Relaxed structures: BiSbAs2

In BiSbAs2, one Sb atom in 7 was replaced by Mg, Ge or Sn. All runs used one cell of 28 atoms, in which the atoms and the lattice relaxed.

BiSbAs2 (R3m), relaxed in r2SCAN+D3(BJ) (our DFT code):
{"group": "R3m", "cell": {"a": 4.013, "c": 24.16}, "sites": [["As", "3a", 0, 0, 0.6031], ["As", "3a", 0, 0, 0.7858], ["Bi", "3a", 0, 0, 0.9995], ["Sb", "3a", 0, 0, 0.1775]]}

BiSbAs2 (R3m), relaxed in rVV10 (our DFT code):
{"group": "R3m", "cell": {"a": 4.107, "c": 24.639}, "sites": [["As", "3a", 0, 0, 0.6046], ["As", "3a", 0, 0, 0.7842], ["Bi", "3a", 0, 0, 0.0009], ["Sb", "3a", 0, 0, 0.1761]]}

BiSbAs2 (R3m), relaxed in vdW-DF2 (VASP):
{"group": "R3m", "cell": {"a": 4.19, "c": 27.0}, "sites": [["As", "3a", 0, 0, 0.6085], ["As", "3a", 0, 0, 0.7854], ["Bi", "3a", 0, 0, 0.9991], ["Sb", "3a", 0, 0, 0.1728]]}

BiSbAs2 (R3m), relaxed in HSE06+D3(BJ) (our DFT code):
{"group": "R3m", "cell": {"a": 3.951, "c": 23.044}, "sites": [["As", "3a", 0, 0, 0.6018], ["As", "3a", 0, 0, 0.7835], ["Bi", "3a", 0, 0, 0.0021], ["Sb", "3a", 0, 0, 0.1785]]}

BiSbAs2 (R3m), relaxed in LDA (CP2K):
{"group": "R3m", "cell": {"a": 3.986, "c": 23.277}, "sites": [["As", "3a", 0, 0, 0.2162], ["As", "3a", 0, 0, 0.398], ["Bi", "3a", 0, 0, 0.9985], ["Sb", "3a", 0, 0, 0.8215]]}

Mg substituting for Sb in BiSbAs2 (R3m), 1 in 7, relaxed in r2SCAN+D3(BJ) (our DFT code):
{"group": "R3", "cell": {"a": 10.568, "c": 23.896}, "sites": [["As", "3a", 0, 0, 0.3173], ["As", "3a", 0, 0, 0.4995], ["As", "9b", 0.0428, 0.2357, 0.1665], ["As", "9b", 0.0459, 0.2314, 0.9829], ["As", "9b", 0.1399, 0.7143, 0.5], ["As", "9b", 0.1437, 0.7141, 0.3183], ["Bi", "3a", 0, 0, 0.7166], ["Bi", "9b", 0.0439, 0.2386, 0.3808], ["Bi", "9b", 0.1417, 0.7135, 0.716], ["Mg", "3a", 0, 0, 0.8891], ["Sb", "9b", 0.0512, 0.2399, 0.5571], ["Sb", "9b", 0.1375, 0.7104, 0.8911]]}

Mg substituting for Sb in BiSbAs2 (R3m), 1 in 7, relaxed in rVV10 (our DFT code):
{"group": "R3", "cell": {"a": 10.826, "c": 24.4}, "sites": [["As", "3a", 0, 0, 0.3193], ["As", "3a", 0, 0, 0.4986], ["As", "9b", 0.0432, 0.2358, 0.1654], ["As", "9b", 0.0459, 0.2316, 0.9841], ["As", "9b", 0.1391, 0.7146, 0.4988], ["As", "9b", 0.1438, 0.7143, 0.3199], ["Bi", "3a", 0, 0, 0.7177], ["Bi", "9b", 0.0438, 0.2389, 0.3822], ["Bi", "9b", 0.1421, 0.7135, 0.7169], ["Mg", "3a", 0, 0, 0.8842], ["Sb", "9b", 0.0506, 0.2397, 0.5563], ["Sb", "9b", 0.1383, 0.7108, 0.8902]]}

Mg substituting for Sb in BiSbAs2 (R3m), 1 in 7, relaxed in HSE06+D3(BJ) (our DFT code):
{"group": "R3", "cell": {"a": 10.398, "c": 22.903}, "sites": [["As", "3a", 0, 0, 0.3158], ["As", "3a", 0, 0, 0.4977], ["As", "9b", 0.0436, 0.2357, 0.1646], ["As", "9b", 0.0457, 0.2311, 0.9814], ["As", "9b", 0.1408, 0.7142, 0.4976], ["As", "9b", 0.1446, 0.7147, 0.317], ["Bi", "3a", 0, 0, 0.7196], ["Bi", "9b", 0.0437, 0.2386, 0.3831], ["Bi", "9b", 0.1412, 0.7135, 0.7182], ["Mg", "3a", 0, 0, 0.8918], ["Sb", "9b", 0.051, 0.2402, 0.558], ["Sb", "9b", 0.1378, 0.7113, 0.8921]]}

Mg substituting for Sb in BiSbAs2 (R3m), 1 in 7, relaxed in LDA (CP2K):
{"group": "R3", "cell": {"a": 10.508, "c": 23.085}, "sites": [["As", "3a", 0, 0, 0.5014], ["As", "3a", 0, 0, 0.6833], ["As", "9b", 0.0478, 0.8051, 0.1692], ["As", "9b", 0.0478, 0.8108, 0.3495], ["As", "9b", 0.1412, 0.431, 0.5018], ["As", "9b", 0.147, 0.4341, 0.6849], ["Bi", "3a", 0, 0, 0.2815], ["Bi", "9b", 0.0472, 0.8083, 0.9491], ["Bi", "9b", 0.1388, 0.4276, 0.2836], ["Mg", "3a", 0, 0, 0.1118], ["Sb", "9b", 0.0446, 0.8052, 0.7741], ["Sb", "9b", 0.1439, 0.4265, 0.1082]]}

Ge substituting for Sb in BiSbAs2 (R3m), 1 in 7, relaxed in r2SCAN+D3(BJ) (our DFT code):
{"group": "R3", "cell": {"a": 10.536, "c": 24.02}, "sites": [["As", "3a", 0, 0, 0.7862], ["As", "3a", 0, 0, 0.969], ["As", "9b", 0.0449, 0.8187, 0.4505], ["As", "9b", 0.0486, 0.8103, 0.6353], ["As", "9b", 0.1436, 0.4278, 0.786], ["As", "9b", 0.1459, 0.4326, 0.9695], ["Bi", "3a", 0, 0, 0.571], ["Bi", "9b", 0.0475, 0.8089, 0.2379], ["Bi", "9b", 0.1405, 0.4287, 0.5719], ["Ge", "3a", 0, 0, 0.3937], ["Sb", "9b", 0.0504, 0.8086, 0.0609], ["Sb", "9b", 0.1432, 0.4256, 0.3944]]}

Ge substituting for Sb in BiSbAs2 (R3m), 1 in 7, relaxed in rVV10 (our DFT code):
{"group": "R3", "cell": {"a": 10.796, "c": 24.507}, "sites": [["As", "3a", 0, 0, 0.5019], ["As", "3a", 0, 0, 0.6816], ["As", "9b", 0.0452, 0.8178, 0.1666], ["As", "9b", 0.0484, 0.8103, 0.348], ["As", "9b", 0.1435, 0.4279, 0.5018], ["As", "9b", 0.1455, 0.432, 0.6819], ["Bi", "3a", 0, 0, 0.2839], ["Bi", "9b", 0.0476, 0.8089, 0.9508], ["Bi", "9b", 0.1408, 0.4286, 0.2847], ["Ge", "3a", 0, 0, 0.1097], ["Sb", "9b", 0.0501, 0.8085, 0.7767], ["Sb", "9b", 0.1432, 0.4257, 0.1101]]}

Ge substituting for Sb in BiSbAs2 (R3m), 1 in 7, relaxed in vdW-DF2 (VASP):
{"group": "R3", "cell": {"a": 11.03, "c": 26.885}, "sites": [["As", "3a", 0, 0, 0.3226], ["As", "3a", 0, 0, 0.4996], ["As", "9b", 0.0473, 0.2364, 0.9889], ["As", "9b", 0.0481, 0.2385, 0.1662], ["As", "9b", 0.1433, 0.7146, 0.3227], ["As", "9b", 0.1494, 0.7122, 0.5009], ["Bi", "3a", 0, 0, 0.7141], ["Bi", "9b", 0.0467, 0.2382, 0.3803], ["Bi", "9b", 0.1426, 0.7143, 0.7138], ["Ge", "3a", 0, 0, 0.8869], ["Sb", "9b", 0.0507, 0.2411, 0.5531], ["Sb", "9b", 0.1415, 0.7163, 0.8866]]}

Ge substituting for Sb in BiSbAs2 (R3m), 1 in 7, relaxed in HSE06+D3(BJ) (our DFT code):
{"group": "R3", "cell": {"a": 10.373, "c": 23.014}, "sites": [["As", "3a", 0, 0, 0.7885], ["As", "3a", 0, 0, 0.9702], ["As", "9b", 0.045, 0.8192, 0.4523], ["As", "9b", 0.0488, 0.8105, 0.6366], ["As", "9b", 0.1438, 0.428, 0.7882], ["As", "9b", 0.1468, 0.4338, 0.9707], ["Bi", "3a", 0, 0, 0.5686], ["Bi", "9b", 0.0475, 0.8084, 0.2354], ["Bi", "9b", 0.1399, 0.4286, 0.5697], ["Ge", "3a", 0, 0, 0.3921], ["Sb", "9b", 0.0501, 0.8085, 0.0601], ["Sb", "9b", 0.1434, 0.426, 0.3937]]}

Ge substituting for Sb in BiSbAs2 (R3m), 1 in 7, relaxed in LDA (CP2K):
{"group": "R3", "cell": {"a": 10.467, "c": 23.227}, "sites": [["As", "3a", 0, 0, 0.5026], ["As", "3a", 0, 0, 0.6845], ["As", "9b", 0.0446, 0.8207, 0.166], ["As", "9b", 0.0489, 0.8106, 0.3506], ["As", "9b", 0.1438, 0.4277, 0.5023], ["As", "9b", 0.1468, 0.4338, 0.6848], ["Bi", "3a", 0, 0, 0.2833], ["Bi", "9b", 0.0476, 0.8085, 0.9502], ["Bi", "9b", 0.1399, 0.4288, 0.2846], ["Ge", "3a", 0, 0, 0.1064], ["Sb", "9b", 0.0506, 0.8088, 0.7744], ["Sb", "9b", 0.1433, 0.4259, 0.1079]]}

Sn substituting for Sb in BiSbAs2 (R3m), 1 in 7, relaxed in r2SCAN+D3(BJ) (our DFT code):
{"group": "R3", "cell": {"a": 10.589, "c": 24.052}, "sites": [["As", "3a", 0, 0, 0.5001], ["As", "3a", 0, 0, 0.6826], ["As", "9b", 0.0482, 0.8101, 0.349], ["As", "9b", 0.0484, 0.8075, 0.167], ["As", "9b", 0.1419, 0.4292, 0.5002], ["As", "9b", 0.1454, 0.4315, 0.6833], ["Bi", "3a", 0, 0, 0.2853], ["Bi", "9b", 0.0476, 0.8094, 0.9522], ["Bi", "9b", 0.1422, 0.429, 0.2858], ["Sb", "9b", 0.0464, 0.8074, 0.7754], ["Sb", "9b", 0.1435, 0.4278, 0.1086], ["Sn", "3a", 0, 0, 0.1068]]}

Sn substituting for Sb in BiSbAs2 (R3m), 1 in 7, relaxed in rVV10 (our DFT code):
{"group": "R3", "cell": {"a": 10.849, "c": 24.532}, "sites": [["As", "3a", 0, 0, 0.3191], ["As", "3a", 0, 0, 0.4985], ["As", "9b", 0.0458, 0.2373, 0.165], ["As", "9b", 0.0474, 0.2359, 0.9852], ["As", "9b", 0.1399, 0.7154, 0.4978], ["As", "9b", 0.1432, 0.7146, 0.3192], ["Bi", "3a", 0, 0, 0.7161], ["Bi", "9b", 0.0469, 0.2379, 0.3823], ["Bi", "9b", 0.1428, 0.7142, 0.7158], ["Sb", "9b", 0.0489, 0.2388, 0.5567], ["Sb", "9b", 0.1405, 0.7128, 0.8899], ["Sn", "3a", 0, 0, 0.8912]]}

Sn substituting for Sb in BiSbAs2 (R3m), 1 in 7, relaxed in vdW-DF2 (VASP):
{"group": "R3", "cell": {"a": 11.083, "c": 26.905}, "sites": [["As", "3a", 0, 0, 0.466], ["As", "3a", 0, 0, 0.6426], ["As", "9b", 0.0448, 0.237, 0.3089], ["As", "9b", 0.0478, 0.2371, 0.1321], ["As", "9b", 0.1395, 0.7154, 0.6424], ["As", "9b", 0.143, 0.7142, 0.4659], ["Bi", "3a", 0, 0, 0.8569], ["Bi", "9b", 0.0477, 0.2383, 0.5233], ["Bi", "9b", 0.1431, 0.7145, 0.8566], ["Sb", "9b", 0.0487, 0.2386, 0.696], ["Sb", "9b", 0.1402, 0.7119, 0.0292], ["Sn", "3a", 0, 0, 0.0319]]}

Sn substituting for Sb in BiSbAs2 (R3m), 1 in 7, relaxed in HSE06+D3(BJ) (our DFT code):
{"group": "R3", "cell": {"a": 10.425, "c": 23.061}, "sites": [["As", "3a", 0, 0, 0.3161], ["As", "3a", 0, 0, 0.4979], ["As", "9b", 0.0463, 0.2375, 0.1645], ["As", "9b", 0.0472, 0.2351, 0.9823], ["As", "9b", 0.1407, 0.7154, 0.4973], ["As", "9b", 0.1433, 0.7148, 0.3166], ["Bi", "3a", 0, 0, 0.7172], ["Bi", "9b", 0.0463, 0.2374, 0.3832], ["Bi", "9b", 0.1427, 0.7141, 0.717], ["Sb", "9b", 0.0487, 0.2387, 0.559], ["Sb", "9b", 0.1408, 0.7133, 0.8922], ["Sn", "3a", 0, 0, 0.893]]}

Sn substituting for Sb in BiSbAs2 (R3m), 1 in 7, relaxed in LDA (CP2K):
{"group": "R3", "cell": {"a": 10.519, "c": 23.259}, "sites": [["As", "3a", 0, 0, 0.5019], ["As", "3a", 0, 0, 0.6837], ["As", "9b", 0.0482, 0.8099, 0.35], ["As", "9b", 0.0483, 0.8084, 0.1688], ["As", "9b", 0.1424, 0.429, 0.502], ["As", "9b", 0.1455, 0.4318, 0.6841], ["Bi", "3a", 0, 0, 0.2835], ["Bi", "9b", 0.0476, 0.8094, 0.9502], ["Bi", "9b", 0.142, 0.4291, 0.284], ["Sb", "9b", 0.0471, 0.8078, 0.7743], ["Sb", "9b", 0.1433, 0.4278, 0.1075], ["Sn", "3a", 0, 0, 0.1077]]}
